Relaxed structures: Hf3Ti2Ge3

One point defect at a time was put into Hf3Ti2Ge3: Ti vacancy; Ge interstitial. The perfect cell has 32 atoms. Its lattice was held, and the atoms relaxed.

Hf3Ti2Ge3 (P63/mcm), relaxed in r2SCAN:
{"group": "P6_3/mcm", "cell": {"a": 7.806, "c": 5.333}, "sites": [["Ge", "6g", 0, 0.3959, 0.75], ["Hf", "6g", 0, 0.2506, 0.25], ["Ti", "4d", "1/3", "2/3", 0]]}

A neutral Ti vacancy in Hf3Ti2Ge3 (P63/mcm), 32-atom cell, relaxed in r2SCAN:
{"group": "P312", "cell": {"a": 7.806, "c": 10.667}, "sites": [["Ge", "6l", 0.0003, 0.3964, 0.8754], ["Ge", "6l", 0.0028, 0.3974, 0.3749], ["Hf", "6l", 0.2505, 0.0015, 0.6247], ["Hf", "6l", 0.2506, 0.0007, 0.1251], ["Ti", "1d", "1/3", "2/3", 0.5], ["Ti", "1e", "2/3", "1/3", 0], ["Ti", "1f", "2/3", "1/3", 0.5], ["Ti", "2h", "1/3", "2/3", 0.2422], ["Ti", "2i", "2/3", "1/3", 0.2519]]}

A neutral Ti vacancy in Hf3Ti2Ge3 (P63/mcm), 32-atom cell, relaxed in PBEsol:
{"group": "P312", "cell": {"a": 7.754, "c": 10.57}, "sites": [["Ge", "6l", 0.0007, 0.3984, 0.876], ["Ge", "6l", 0.0028, 0.3987, 0.3747], ["Hf", "6l", 0.2487, 0.001, 0.1253], ["Hf", "6l", 0.2493, 0.0014, 0.6249], ["Ti", "1d", "1/3", "2/3", 0.5], ["Ti", "1e", "2/3", "1/3", 0], ["Ti", "1f", "2/3", "1/3", 0.5], ["Ti", "2h", "1/3", "2/3", 0.2418], ["Ti", "2i", "2/3", "1/3", 0.2517]]}

A neutral Ge interstitial in Hf3Ti2Ge3 (P63/mcm), 32-atom cell, relaxed in r2SCAN:
{"group": "P-31m", "cell": {"a": 7.806, "c": 10.667}, "sites": [["Ge", "1b", 0, 0, 0.5], ["Ge", "6k", 0, 0.3932, 0.3754], ["Ge", "6k", 0, 0.3976, 0.8781], ["Hf", "6k", 0, 0.2483, 0.1233], ["Hf", "6k", 0, 0.2637, 0.6358], ["Ti", "2c", "1/3", "2/3", 0], ["Ti", "2d", "1/3", "2/3", 0.5], ["Ti", "4h", "1/3", "2/3", 0.2479]]}

A neutral Ge interstitial in Hf3Ti2Ge3 (P63/mcm), 32-atom cell, relaxed in PBEsol:
{"group": "P-31m", "cell": {"a": 7.754, "c": 10.57}, "sites": [["Ge", "1b", 0, 0, 0.5], ["Ge", "6k", 0, 0.393, 0.376], ["Ge", "6k", 0, 0.3989, 0.8784], ["Hf", "6k", 0, 0.2469, 0.1234], ["Hf", "6k", 0, 0.2639, 0.6366], ["Ti", "2c", "1/3", "2/3", 0], ["Ti", "2d", "1/3", "2/3", 0.5], ["Ti", "4h", "1/3", "2/3", 0.2481]]}
